Relaxed structures: PdZnP4

In PdZnP4, one Pd atom in 4 was replaced by Cu or Au. All runs used one cell of 24 atoms, in which the atoms and the lattice relaxed.

Cu substituting for Pd in PdZnP4 (Pc), 1 in 4, relaxed in PBEsol (Quantum ESPRESSO):
24
Lattice="2.9802 -0.0113 6.9236 -5.9355 4.8471 -0.0195 -5.9454 -4.8591 0.0002" pbc="T T T"
Cu -6.923 3.67 0.507
P -3.728 -3.179 0.626
Pd -6.884 -1.206 0.578
P -3.789 1.669 0.633
P -11.088 0.087 1.374
P -5.098 0.084 1.476
P -2.4 -2.167 2.092
P -2.526 2.686 2.12
Zn -6.29 -3.072 2.518
Zn -6.264 1.596 2.766
P -9.659 -0.514 2.948
P -3.621 -0.532 3.007
P -5.211 -1.689 4.035
Pd -8.412 1.157 4.046
Pd -2.404 1.22 4.041
P -5.238 3.207 4.057
P -6.556 -0.119 4.887
P -0.679 -0.135 4.945
P -4.01 -2.689 5.6
P -3.984 2.215 5.589
Zn -1.825 -1.824 6.038
Zn -1.804 3.074 6.006
P -5.118 0.514 6.464
P 0.768 0.517 6.479

Au substituting for Pd in PdZnP4 (Pc), 1 in 4, relaxed in PBEsol (Quantum ESPRESSO):
24
Lattice="3.0144 0.0163 6.9686 -5.9588 4.871 -0.0194 -5.9985 -4.9191 -0.0253" pbc="T T T"
P -3.771 -3.216 0.612
Pd -6.924 -1.239 0.559
P -3.808 1.668 0.615
Au -6.855 3.603 0.57
P -5.135 -4.714 1.495
P -5.149 0.096 1.46
P -2.531 2.704 2.11
P -2.542 -2.233 2.174
Zn -6.329 -3.032 2.555
Zn -6.296 1.725 2.649
P -9.662 -0.551 3.005
P -3.679 -0.511 3.004
Pd -2.401 1.202 4.02
P -5.257 -1.655 4.072
Pd -8.394 1.17 4.06
P -5.254 3.222 4.073
P -6.631 -0.151 4.963
P -0.665 -0.132 4.966
P -4.013 2.123 5.543
P -4.021 -2.692 5.596
Zn -1.781 2.986 5.937
Zn -1.831 -1.814 6.067
P -5.172 0.484 6.501
P 0.785 0.576 6.481
